Relaxed structures: MoN

In MoN, every Mo atom was replaced by Ti, V, In or W. Each began in the structure of MoN, and the atoms and the lattice relaxed within its symmetry.

TiN (P63/mmc), relaxed in PBEsol (VASP):
{"group": "P6_3/mmc", "cell": {"a": 2.906, "c": 10.497}, "sites": [["N", "4f", "1/3", "2/3", 0.1213], ["Ti", "2a", 0, 0, 0], ["Ti", "2b", 0, 0, 0.25]]}

VN (P63/mmc), relaxed in PBEsol (VASP):
{"group": "P6_3/mmc", "cell": {"a": 2.719, "c": 10.501}, "sites": [["N", "4f", "1/3", "2/3", 0.1263], ["V", "2a", 0, 0, 0], ["V", "2b", 0, 0, 0.25]]}

InN (P63/mmc), unstable to distortion according to a learned potential, relaxed in PBEsol (VASP):
{"group": "P6_3/mmc", "cell": {"a": 3.235, "c": 11.45}, "sites": [["In", "2a", 0, 0, 0], ["In", "2b", 0, 0, 0.25], ["N", "4f", "1/3", "2/3", 0.1224]]}

VN (P63/mmc), held on the lattice of MoN, relaxed in PBEsol (VASP):
{"group": "P6_3/mmc", "cell": {"a": 2.833, "c": 11.309}, "sites": [["N", "4f", "1/3", "2/3", 0.1269], ["V", "2a", 0, 0, 0], ["V", "2b", 0, 0, 0.25]]}
